Relaxed structures: Ba2ZrSTe2Se

In Ba2ZrSTe2Se, every Zr atom was replaced by Ti, Sn or Hf. Each began in the structure of Ba2ZrSTe2Se, and the atoms and the lattice relaxed within its symmetry.

Ba2ZrSTe2Se (Immm), relaxed in r2SCAN (VASP):
{"group": "Immm", "cell": {"a": 5.021, "b": 5.245, "c": 17.61}, "sites": [["Ba", "4i", 0, 0, 0.3664], ["S", "2b", 0, 0.5, 0.5], ["Se", "2d", 0, 0.5, 0], ["Te", "4i", 0, 0, 0.1672], ["Zr", "2a", 0, 0, 0]]}

Ba2ZrSTe2Se (Immm), relaxed in PBEsol (VASP):
{"group": "Immm", "cell": {"a": 4.961, "b": 5.177, "c": 17.245}, "sites": [["Ba", "4i", 0, 0, 0.3676], ["S", "2b", 0, 0.5, 0.5], ["Se", "2d", 0, 0.5, 0], ["Te", "4i", 0, 0, 0.1689], ["Zr", "2a", 0, 0, 0]]}

Ba2ZrSTe2Se (Immm), relaxed in MS-PBEl (VASP):
{"group": "Immm", "cell": {"a": 5.043, "b": 5.272, "c": 17.733}, "sites": [["Ba", "4i", 0, 0, 0.3663], ["S", "2b", 0, 0.5, 0.5], ["Se", "2d", 0, 0.5, 0], ["Te", "4i", 0, 0, 0.1663], ["Zr", "2a", 0, 0, 0]]}

Ba2TiSTe2Se (Immm), unstable to distortion according to a learned potential, relaxed in PBEsol (VASP):
{"group": "Immm", "cell": {"a": 4.781, "b": 5.007, "c": 17.099}, "sites": [["Ba", "4i", 0, 0, 0.3683], ["S", "2b", 0, 0.5, 0.5], ["Se", "2d", 0, 0.5, 0], ["Te", "4i", 0, 0, 0.166], ["Ti", "2a", 0, 0, 0]]}

Ba2TiSTe2Se (Immm), unstable to distortion according to a learned potential, relaxed in MS-PBEl (VASP):
{"group": "Immm", "cell": {"a": 4.87, "b": 5.12, "c": 17.588}, "sites": [["Ba", "4i", 0, 0, 0.3679], ["S", "2b", 0, 0.5, 0.5], ["Se", "2d", 0, 0.5, 0], ["Te", "4i", 0, 0, 0.163], ["Ti", "2a", 0, 0, 0]]}

Ba2SnSTe2Se (Immm), unstable to distortion according to a learned potential, relaxed in PBEsol (VASP):
{"group": "Immm", "cell": {"a": 5.087, "b": 5.253, "c": 17.087}, "sites": [["Ba", "4i", 0, 0, 0.3724], ["S", "2b", 0, 0.5, 0.5], ["Se", "2d", 0, 0.5, 0], ["Sn", "2a", 0, 0, 0], ["Te", "4i", 0, 0, 0.169]]}

Ba2SnSTe2Se (Immm), unstable to distortion according to a learned potential, relaxed in MS-PBEl (VASP):
{"group": "Immm", "cell": {"a": 5.189, "b": 5.348, "c": 17.539}, "sites": [["Ba", "4i", 0, 0, 0.3736], ["S", "2b", 0, 0.5, 0.5], ["Se", "2d", 0, 0.5, 0], ["Sn", "2a", 0, 0, 0], ["Te", "4i", 0, 0, 0.1648]]}

Ba2HfSTe2Se (Immm), relaxed in PBEsol (VASP):
{"group": "Immm", "cell": {"a": 4.929, "b": 5.15, "c": 17.238}, "sites": [["Ba", "4i", 0, 0, 0.367], ["Hf", "2a", 0, 0, 0], ["S", "2b", 0, 0.5, 0.5], ["Se", "2d", 0, 0.5, 0], ["Te", "4i", 0, 0, 0.1678]]}

Ba2HfSTe2Se (Immm), relaxed in MS-PBEl (VASP):
{"group": "Immm", "cell": {"a": 5.0, "b": 5.235, "c": 17.716}, "sites": [["Ba", "4i", 0, 0, 0.3661], ["Hf", "2a", 0, 0, 0], ["S", "2b", 0, 0.5, 0.5], ["Se", "2d", 0, 0.5, 0], ["Te", "4i", 0, 0, 0.1651]]}

Ba2TiSTe2Se (Immm), held on the lattice of Ba2ZrSTe2Se, relaxed in r2SCAN (VASP):
{"group": "Immm", "cell": {"a": 5.021, "b": 5.245, "c": 17.61}, "sites": [["Ba", "4i", 0, 0, 0.3697], ["S", "2b", 0, 0.5, 0.5], ["Se", "2d", 0, 0.5, 0], ["Te", "4i", 0, 0, 0.162], ["Ti", "2a", 0, 0, 0]]}

Ba2TiSTe2Se (Immm), held on the lattice of Ba2ZrSTe2Se, relaxed in PBEsol (VASP):
{"group": "Immm", "cell": {"a": 4.961, "b": 5.177, "c": 17.239}, "sites": [["Ba", "4i", 0, 0, 0.37], ["S", "2b", 0, 0.5, 0.5], ["Se", "2d", 0, 0.5, 0], ["Te", "4i", 0, 0, 0.1637], ["Ti", "2a", 0, 0, 0]]}

Ba2TiSTe2Se (Immm), held on the lattice of Ba2ZrSTe2Se, relaxed in MS-PBEl (VASP):
{"group": "Immm", "cell": {"a": 5.043, "b": 5.272, "c": 17.736}, "sites": [["Ba", "4i", 0, 0, 0.3701], ["S", "2b", 0, 0.5, 0.5], ["Se", "2d", 0, 0.5, 0], ["Te", "4i", 0, 0, 0.1607], ["Ti", "2a", 0, 0, 0]]}
